Relaxed structures: Mo2Re

Biaxial strain was applied to Mo2Re in the (001) plane. Positive strain is tensile. Indices refer to the conventional cell of the ordered crystal (Fmmm). On the cubic axes of the simpler crystal in which Mo and Re aren't told apart, (001) is of the type {110}. The atoms and the rest of the lattice relaxed, so that the only stress is the imposed one.

Mo2Re (Fmmm), -2% biaxial strain in the (001) plane, relaxed in PBEsol (Quantum ESPRESSO):
{"group": "Fmmm", "cell": {"a": 3.039, "b": 4.319, "c": 13.478}, "sites": [["Mo", "8i", 0, 0, 0.1659], ["Re", "4b", 0, 0, 0.5]]}

Mo2Re (Fmmm), -1% biaxial strain in the (001) plane, relaxed in PBEsol (Quantum ESPRESSO):
{"group": "Fmmm", "cell": {"a": 3.07, "b": 4.363, "c": 13.345}, "sites": [["Mo", "8i", 0, 0, 0.166], ["Re", "4b", 0, 0, 0.5]]}

Mo2Re (Fmmm), +1% biaxial strain in the (001) plane, relaxed in PBEsol (Quantum ESPRESSO):
{"group": "Fmmm", "cell": {"a": 3.132, "b": 4.451, "c": 13.096}, "sites": [["Mo", "8i", 0, 0, 0.166], ["Re", "4b", 0, 0, 0.5]]}

Mo2Re (Fmmm), +2% biaxial strain in the (001) plane, relaxed in PBEsol (Quantum ESPRESSO):
{"group": "Fmmm", "cell": {"a": 3.163, "b": 4.495, "c": 12.974}, "sites": [["Mo", "8i", 0, 0, 0.166], ["Re", "4b", 0, 0, 0.5]]}

Mo2Re (Fmmm), +2% biaxial strain in the (001) plane, other dimensions held, relaxed in PBEsol (Quantum ESPRESSO):
{"group": "Fmmm", "cell": {"a": 3.163, "b": 4.495, "c": 13.219}, "sites": [["Mo", "8i", 0, 0, 0.1658], ["Re", "4b", 0, 0, 0.5]]}
